VPt2Ga (Fm-3m)

VPt2Ga was derived from VNi2Ga (Fm-3m) by replacing Ni by Pt.

How was it computed?
PBEsol: plane-wave DFT (VASP), gave the structure
LDA: plane-wave DFT (GPAW), relaxed for itself

Computing times, on virtual CPUs of a shared Intel Xeon server
Method | k-points | One run
PBEsol (VASP) | 11×11×11 | not given
LDA (GPAW) | 11×11×11 | 3 min on 2 CPUs
One run is the wall time to compute the 4-atom cell from scratch, at fixed geometry with those k-points, plus any analysis of its bands, orbitals and charges, which differs between methods.

A machine-learned potential finds that this structure, once disturbed, distorts and gains at least 143 meV per atom. The Fermi velocity is from interpolated bands, which at times puts it 10 to 20% too low. The density of states is a broadened average over interpolated bands, and can be 20% or more from the value at the Fermi level itself. Bulk VPt2Ga was computed with parallel spins. At its relaxed geometry under PBEsol, the lower of two antiparallel starts ends within 15 meV per magnetic atom, so the true order is left open.

Where are the atoms?
The crystal is cubic (Fm-3m). Its primitive cell in POSCAR format:
VPt2Ga
1.0
0 3.0796 3.0796
3.0796 0 3.0796
3.0796 3.0796 0
V Pt Ga
1 2 1
Direct
0.5 0.5 0.5
0.75 0.75 0.75
0.25 0.25 0.25
0 0 0

What does the calculation predict?
Formation energy (eV/atom): PBEsol gives −0.394, LDA gives −0.369
Spin moment per atom (μB): PBEsol gives 0.43, LDA gives 0.39
Volume per atom (Å³): PBEsol gives 14.60, LDA gives 14.26
Density of states at E_F (states/eV per atom): PBEsol gives 1.17, LDA gives 1.20
Highest phonon at Γ (cm⁻¹): PBEsol gives 201, LDA gives 196
Mean Fermi velocity (10⁵ m/s): PBEsol gives 2.6, LDA gives 2.6

It has no band gap in PBEsol, and the states at the Fermi level are mainly V d and Pt d.

What is known of its stability?
At 0 K, PBEsol finds it unstable against strain, though PBEsol in the program Quantum ESPRESSO finds no imaginary vibration at the zone centre.